Relaxed structures: LiMgPt4

One point defect at a time was put into LiMgPt4: Mg-on-Li antisite; Pt-on-Mg antisite; Mg-on-Pt antisite (next to 2 Li, 2 Mg and 8 Pt). The perfect cell has 36 atoms. Its lattice was held, and the atoms relaxed.

A neutral Mg-on-Li antisite in LiMgPt4 (P-6), 36-atom cell, relaxed in PBEsol (VASP):
{"group": "P-6", "cell": {"a": 8.198, "c": 9.039}, "sites": [["Li", "1b", 0, 0, 0.5], ["Li", "1c", "1/3", "2/3", 0], ["Li", "1d", "1/3", "2/3", 0.5], ["Li", "1e", "2/3", "1/3", 0], ["Li", "1f", "2/3", "1/3", 0.5], ["Mg", "1a", 0, 0, 0], ["Mg", "3j", 0.343, 0.3427, 0], ["Mg", "3k", 0.0006, 0.6655, 0.5], ["Pt", "3j", 0.0009, 0.3306, 0], ["Pt", "3k", 0.0005, 0.3319, 0.5], ["Pt", "6l", 0.2218, 0.1115, 0.2511], ["Pt", "6l", 0.2229, 0.4475, 0.2502], ["Pt", "6l", 0.5553, 0.1137, 0.2507]]}

A neutral Pt-on-Mg antisite in LiMgPt4 (P-6), 36-atom cell, relaxed in PBEsol (VASP):
{"group": "P-6", "cell": {"a": 8.198, "c": 9.039}, "sites": [["Li", "3j", 0.001, 0.321, 0], ["Li", "3k", 0.0004, 0.3327, 0.5], ["Mg", "1b", 0, 0, 0.5], ["Mg", "1c", "1/3", "2/3", 0], ["Mg", "1d", "1/3", "2/3", 0.5], ["Mg", "1e", "2/3", "1/3", 0], ["Mg", "1f", "2/3", "1/3", 0.5], ["Pt", "1a", 0, 0, 0], ["Pt", "3j", 0.0016, 0.6608, 0], ["Pt", "3k", 0.3342, 0.3273, 0.5], ["Pt", "6l", 0.2205, 0.4436, 0.2528], ["Pt", "6l", 0.223, 0.1139, 0.2486], ["Pt", "6l", 0.5506, 0.1088, 0.2501]]}

A neutral Mg-on-Pt antisite (next to 2 Li, 2 Mg and 8 Pt) in LiMgPt4 (P-6), 36-atom cell, relaxed in PBEsol (VASP):
36
Lattice="0 8.1981 0 -7.0998 -4.0991 0 0 0 9.0386" pbc="T T T"
Mg -5.561 -1.439 0
Pt -3.166 -0.035 0
Pt -5.526 1.333 0
Pt -0.797 1.359 0
Pt -3.178 2.698 0
Pt -5.501 4.059 0
Pt -0.777 4.068 0
Pt -3.161 5.467 0
Pt -0.81 6.801 0
Pt -4.749 -2.698 2.243
Mg -7.091 4.093 2.244
Li -2.362 6.832 2.247
Mg -4.685 0.052 2.315
Pt -7.086 1.341 2.251
Pt -2.345 1.374 2.254
Li -4.732 2.741 2.26
Li -0.041 2.736 2.327
Mg -2.373 4.104 2.254
Pt -5.532 -1.367 4.519
Pt -3.121 0.001 4.519
Pt -5.523 1.411 4.519
Pt -0.785 1.386 4.519
Pt -3.172 2.737 4.519
Pt -5.513 4.111 4.519
Pt -0.784 4.104 4.519
Pt -3.156 5.5 4.519
Pt -0.801 6.831 4.519
Mg -4.685 0.052 6.723
Li -0.041 2.736 6.711
Pt -4.749 -2.698 6.796
Pt -7.086 1.341 6.788
Pt -2.345 1.374 6.785
Li -4.732 2.741 6.779
Mg -7.091 4.093 6.794
Mg -2.373 4.104 6.784
Li -2.362 6.832 6.792
